Relaxed structures: TiPt

The amount of Zr in TiPt was varied, by putting it in place of one Ti atom in cells of 32, 16 and 8 atoms. In each cell the atoms and the lattice relaxed.

TiPt (Pmma), relaxed in SCAN (VASP):
{"group": "Pmma", "cell": {"a": 4.568, "b": 2.732, "c": 4.805}, "sites": [["Pt", "2f", 0.25, 0.5, 0.3133], ["Ti", "2e", 0.25, 0, 0.8022]]}

Zr substituting for Ti in TiPt (Pmma), 6.25% Zr, relaxed in r2SCAN (VASP):
{"group": "Imm2", "cell": {"a": 9.254, "b": 11.084, "c": 9.755}, "sites": [["Pt", "4d", 0, 0.1254, 0.5336], ["Pt", "4d", 0, 0.1268, 0.0281], ["Pt", "4d", 0, 0.3748, 0.5302], ["Pt", "4d", 0, 0.375, 0.03], ["Pt", "8e", 0.246, 0.3731, 0.7174], ["Pt", "8e", 0.2486, 0.1246, 0.7194], ["Ti", "2a", 0, 0, 0.7762], ["Ti", "2b", 0, 0.5, 0.2773], ["Ti", "2b", 0, 0.5, 0.7735], ["Ti", "4c", 0.2454, 0.5, 0.9785], ["Ti", "4c", 0.2498, 0, 0.9753], ["Ti", "4d", 0, 0.249, 0.7767], ["Ti", "4d", 0, 0.2615, 0.2744], ["Ti", "8e", 0.2477, 0.2467, 0.4735], ["Zr", "2a", 0, 0, 0.278]]}

Zr substituting for Ti in TiPt (Pmma), 6.25% Zr, relaxed in PBEsol (VASP):
{"group": "Imm2", "cell": {"a": 9.179, "b": 10.991, "c": 9.685}, "sites": [["Pt", "4d", 0, 0.1255, 0.5346], ["Pt", "4d", 0, 0.1268, 0.0284], ["Pt", "4d", 0, 0.3749, 0.5306], ["Pt", "4d", 0, 0.375, 0.0309], ["Pt", "8e", 0.2457, 0.3731, 0.7167], ["Pt", "8e", 0.2491, 0.1246, 0.7188], ["Ti", "2a", 0, 0, 0.7774], ["Ti", "2b", 0, 0.5, 0.2781], ["Ti", "2b", 0, 0.5, 0.7756], ["Ti", "4c", 0.2455, 0.5, 0.9773], ["Ti", "4c", 0.2497, 0, 0.9738], ["Ti", "4d", 0, 0.2484, 0.7783], ["Ti", "4d", 0, 0.2602, 0.276], ["Ti", "8e", 0.2476, 0.2464, 0.4718], ["Zr", "2a", 0, 0, 0.2794]]}

Zr substituting for Ti in TiPt (Pmma), 12.5% Zr, relaxed in r2SCAN (VASP):
{"group": "Fmm2", "cell": {"a": 9.288, "b": 11.12, "c": 9.804}, "sites": [["Pt", "8c", 0, 0.1254, 0.5307], ["Pt", "8c", 0, 0.127, 0.0295], ["Pt", "16e", 0.2481, 0.1266, 0.7175], ["Ti", "4a", 0, 0, 0.7757], ["Ti", "8b", 0.25, 0.25, 0.4728], ["Ti", "8c", 0, 0.2392, 0.7752], ["Ti", "8d", 0.2449, 0, 0.9796], ["Zr", "4a", 0, 0, 0.2785]]}

Zr substituting for Ti in TiPt (Pmma), 12.5% Zr, relaxed in PBEsol (VASP):
{"group": "Fmm2", "cell": {"a": 9.211, "b": 11.025, "c": 9.735}, "sites": [["Pt", "8c", 0, 0.1256, 0.5318], ["Pt", "8c", 0, 0.1268, 0.03], ["Pt", "16e", 0.2473, 0.1265, 0.717], ["Ti", "4a", 0, 0, 0.777], ["Ti", "8b", 0.25, 0.25, 0.4709], ["Ti", "8c", 0, 0.2409, 0.7766], ["Ti", "8d", 0.245, 0, 0.9782], ["Zr", "4a", 0, 0, 0.28]]}

Zr substituting for Ti in TiPt (Pmma), 25% Zr, relaxed in r2SCAN (VASP):
8
Lattice="-4.6722 2.8003 0 4.6722 2.8003 0 0 2.8003 -4.945" pbc="T T T"
Zr -1.168 5.601 -4.027
Ti 3.504 5.601 -3.908
Pt -3.504 4.201 -3.373
Pt 1.168 4.201 -3.373
Pt -1.168 4.193 -1.539
Pt 3.504 4.208 -1.539
Ti -3.594 2.8 -1.011
Ti 1.258 2.8 -1.011

Zr substituting for Ti in TiPt (Pmma), 25% Zr, relaxed in PBEsol (VASP):
8
Lattice="-4.6357 2.7749 0 4.6357 2.7749 0 0 2.7749 -4.9109" pbc="T T T"
Zr -1.159 5.55 -4.009
Ti 3.477 5.55 -3.899
Pt -3.477 4.162 -3.344
Pt 1.159 4.162 -3.344
Pt -1.159 4.155 -1.536
Pt 3.477 4.17 -1.536
Ti -3.566 2.775 -0.988
Ti 1.248 2.775 -0.988

Zr substituting for Ti in TiPt (Pmma), 25% Zr, relaxed in SCAN (VASP):
8
Lattice="-4.6366 2.7697 0 4.6366 2.7697 0 0 2.7697 -4.8985" pbc="T T T"
Zr -1.159 5.539 -3.996
Ti 3.477 5.539 -3.868
Pt -3.477 4.154 -3.335
Pt 1.159 4.154 -3.335
Pt -1.159 4.147 -1.532
Pt 3.477 4.162 -1.532
Ti -3.576 2.77 -0.998
Ti 1.258 2.77 -0.998
